Relaxed structures: Pb2TiSnO6

A uniaxial stress strained Pb2TiSnO6 along [001]. Positive strain is tensile. The atoms and the rest of the lattice relaxed, so that the only stress is the imposed one.

Pb2TiSnO6 (P4mm), -0.5% uniaxial strain along [001], relaxed in PBEsol (VASP):
{"group": "P4mm", "cell": {"a": 3.999, "c": 8.134}, "sites": [["O", "1b", 0.5, 0.5, 0.0248], ["O", "1b", 0.5, 0.5, 0.5046], ["O", "2c", 0, 0.5, 0.2598], ["O", "2c", 0, 0.5, 0.737], ["Pb", "1a", 0, 0, 0.0674], ["Pb", "1a", 0, 0, 0.5402], ["Sn", "1b", 0.5, 0.5, 0.7785], ["Ti", "1b", 0.5, 0.5, 0.281]]}

Pb2TiSnO6 (P4mm), +0.5% uniaxial strain along [001], relaxed in PBEsol (VASP):
{"group": "P4mm", "cell": {"a": 3.986, "c": 8.215}, "sites": [["O", "1b", 0.5, 0.5, 0.0241], ["O", "1b", 0.5, 0.5, 0.5035], ["O", "2c", 0, 0.5, 0.2595], ["O", "2c", 0, 0.5, 0.7352], ["Pb", "1a", 0, 0, 0.069], ["Pb", "1a", 0, 0, 0.541], ["Sn", "1b", 0.5, 0.5, 0.7804], ["Ti", "1b", 0.5, 0.5, 0.2829]]}

Pb2TiSnO6 (P4mm), +1% uniaxial strain along [001], relaxed in PBEsol (VASP):
{"group": "P4mm", "cell": {"a": 3.981, "c": 8.256}, "sites": [["O", "1b", 0.5, 0.5, 0.0237], ["O", "1b", 0.5, 0.5, 0.5029], ["O", "2c", 0, 0.5, 0.2593], ["O", "2c", 0, 0.5, 0.7343], ["Pb", "1a", 0, 0, 0.0698], ["Pb", "1a", 0, 0, 0.5413], ["Sn", "1b", 0.5, 0.5, 0.7814], ["Ti", "1b", 0.5, 0.5, 0.2838]]}

Pb2TiSnO6 (P4mm), +1% uniaxial strain along [001], other dimensions held, relaxed in PBEsol (VASP):
{"group": "P4mm", "cell": {"a": 3.993, "c": 8.256}, "sites": [["O", "1b", 0.5, 0.5, 0.0235], ["O", "1b", 0.5, 0.5, 0.5027], ["O", "2c", 0, 0.5, 0.2593], ["O", "2c", 0, 0.5, 0.7342], ["Pb", "1a", 0, 0, 0.0705], ["Pb", "1a", 0, 0, 0.5419], ["Sn", "1b", 0.5, 0.5, 0.781], ["Ti", "1b", 0.5, 0.5, 0.2836]]}
